Relaxed structures: Mg2GeO4

Hydrostatic pressure was applied to Mg2GeO4. The atoms and the lattice relaxed at each pressure.

Mg2GeO4 (Fd-3m), relaxed in WC (GPAW):
{"group": "Fd-3m", "origin": 2, "cell": {"a": 8.289}, "sites": [["Ge", "8a", 0.125, 0.125, 0.125], ["Mg", "16d", 0, 0, 0.5], ["O", "32e", 0.0004, 0.0004, 0.7496]]}

Mg2GeO4 (Fd-3m), at 3 GPa, relaxed in PBEsol (VASP):
{"group": "Fd-3m", "origin": 2, "cell": {"a": 8.214}, "sites": [["Ge", "8a", 0.125, 0.125, 0.125], ["Mg", "16d", 0, 0, 0.5], ["O", "32e", 0.0003, 0.0003, 0.7497]]}

Mg2GeO4 (Fd-3m), at 3 GPa, relaxed in WC (GPAW):
{"group": "Fd-3m", "origin": 2, "cell": {"a": 8.242}, "sites": [["Ge", "8a", 0.125, 0.125, 0.125], ["Mg", "16d", 0, 0, 0.5], ["O", "32e", 0.0007, 0.0007, 0.7493]]}

Mg2GeO4 (Fd-3m), at 6 GPa, relaxed in PBEsol (VASP):
{"group": "Fd-3m", "origin": 2, "cell": {"a": 8.171}, "sites": [["Ge", "8a", 0.125, 0.125, 0.125], ["Mg", "16d", 0, 0, 0.5], ["O", "32e", 0.0005, 0.0005, 0.7495]]}

Mg2GeO4 (Fd-3m), at 6 GPa, relaxed in WC (GPAW):
{"group": "Fd-3m", "origin": 2, "cell": {"a": 8.198}, "sites": [["Ge", "8a", 0.125, 0.125, 0.125], ["Mg", "16d", 0, 0, 0.5], ["O", "32e", 0.0009, 0.0009, 0.7491]]}

Mg2GeO4 (Fd-3m), at 9 GPa, relaxed in PBEsol (VASP):
{"group": "Fd-3m", "origin": 2, "cell": {"a": 8.131}, "sites": [["Ge", "8a", 0.125, 0.125, 0.125], ["Mg", "16d", 0, 0, 0.5], ["O", "32e", 0.0007, 0.0007, 0.7493]]}

Mg2GeO4 (Fd-3m), at 9 GPa, relaxed in WC (GPAW):
{"group": "Fd-3m", "origin": 2, "cell": {"a": 8.158}, "sites": [["Ge", "8a", 0.125, 0.125, 0.125], ["Mg", "16d", 0, 0, 0.5], ["O", "32e", 0.0011, 0.0011, 0.7489]]}
